Crystal record: Na2ZrO3 (Cmmm)

This crystal was modelled from Li2ZrO3 (Cmmm) by replacing Li by Na.

VASP relaxed the cell in HSE06, with PBE PAW potentials (O, Na_pv, Zr_sv), a 520 eV cutoff, Gaussian smearing of 0.02 eV, 25% exact exchange screened at 0.2 1/Å, and energies, forces and stresses corrected to twice the k-points along each axis by r2SCAN's change. That geometry also served for MS2 (GPAW). A copy was also relaxed with r2SCAN (VASP) and the machine-learned potential MACE-MPA-0.

Computing times, on virtual CPUs of a shared Intel Xeon server
Method | k-points | One run
HSE06 (VASP) | 4×4×5 | not given
r2SCAN (VASP) | 7×7×8 | not given
MS2 (GPAW) | 7×7×8 | 4.8 min on 4 CPUs
MVS (VASP) | 7×7×8 | not given
HSE12 (VASP) | 4×4×5 | not given
HSE06+BSE (VASP) | 7×7×8 | not given
MACE-MPA-0 | n/a | under 1 s on 1 CPU
One run is the wall time to compute the 6-atom cell from scratch, at fixed geometry with those k-points, plus any analysis of its bands, orbitals and charges, which differs between methods. Semilocal runs correct the energies, forces and stresses of HSE06 (VASP) for a coarse k-mesh, and a single run's time leaves them out. The time of a method with +BSE in its name includes its semilocal bands and screening, but not the run whose gap it borrows.

A machine-learned potential finds that this structure, once disturbed, distorts and gains at least 29 meV per atom. The HSE06 k-mesh is coarse, which can put its gap about 0.05 eV off.

Property | Method and value
Band gap (eV) | HSE06 gives 4.86, r2SCAN gives 3.75, MS2 gives 3.60
Formation energy (eV/atom) | HSE06 gives −2.610, r2SCAN gives −2.775, MACE-MPA-0 gives −2.578
Volume per atom (Å³) | HSE06 gives 12.90, r2SCAN gives 12.87, MACE-MPA-0 gives 13.47
Harmonic-mean electron mass (m_e) | r2SCAN gives 0.758
Highest TO phonon at Γ (cm⁻¹) | MACE-MPA-0 gives 545

In HSE06 the gap is indirect; the valence edge is mainly O p. Excitons were added by the Bethe-Salpeter equation (HSE06+BSE, in VASP), on r2SCAN bands moved rigidly to the gap of HSE06. In tests, such excitons' binding energies lay 10 to 90% above those of published calculations. The ions are held still. In a polar crystal their screening weakens the real binding, at times severalfold if it is well under 1 eV. The equation's k-mesh and limited bands can put its refractive index 5% off, or 10% near the absorption edge. HSE06's gap is often 1 to 3 eV too narrow in a wide-gap crystal, and about 1 eV in a thin film, which puts the excitons too low by as much, and an index up to 15% too high. In HSE06+BSE, the lowest direct exciton's binding energy is 0.88 eV, the lowest bright exciton's energy is 4.44 eV and the mean refractive index at 589 nm is 1.99. The binding energy counts from the smallest direct gap, and that exciton is bright.

At 0 K, PBEsol in the program Quantum ESPRESSO finds it unstable against strain.

The crystal is orthorhombic, Cmmm (No. 65), with a = 4.361 Å, b = 10.908 Å, c = 3.255 Å. Its sites are Na 4i (0, 0.1607, 0); O 2d (0, 0, 1/2), 4i (0, 0.3759, 0); Zr 2c (0, 1/2, 1/2). Na has 5 O at 2.22 to 2.39 Å; Zr has 6 O at 2.12 to 2.18 Å.